Relaxed structures: GaAlO3

Biaxial strain was applied to GaAlO3 in the (0001) plane. Positive strain is tensile. The atoms and the rest of the lattice relaxed, so that the only stress is the imposed one.

GaAlO3 (R3c), -1.2% biaxial strain in the (0001) plane, relaxed in PBEsol (VASP):
{"group": "R3c", "cell": {"a": 4.832, "c": 13.303}, "sites": [["Al", "6a", 0, 0, 0.1502], ["Ga", "6a", 0, 0, 0.358], ["O", "18b", 0.0193, 0.314, 0.7473]]}

GaAlO3 (R3c), +1.2% biaxial strain in the (0001) plane, relaxed in PBEsol (VASP):
{"group": "R3c", "cell": {"a": 4.949, "c": 13.104}, "sites": [["Al", "6a", 0, 0, 0.149], ["Ga", "6a", 0, 0, 0.3597], ["O", "18b", 0.0182, 0.3125, 0.7471]]}

GaAlO3 (R3c), +2.4% biaxial strain in the (0001) plane, relaxed in PBEsol (VASP):
{"group": "R3c", "cell": {"a": 5.008, "c": 13.01}, "sites": [["Al", "6a", 0, 0, 0.3516], ["Ga", "6a", 0, 0, 0.1396], ["O", "18b", 0.039, 0.3548, 0.9196]]}

GaAlO3 (R3c), +2.4% biaxial strain in the (0001) plane, other dimensions held, relaxed in PBEsol (VASP):
{"group": "R3c", "cell": {"a": 5.008, "c": 13.203}, "sites": [["Al", "6a", 0, 0, 0.3512], ["Ga", "6a", 0, 0, 0.1404], ["O", "18b", 0.0388, 0.3548, 0.9195]]}
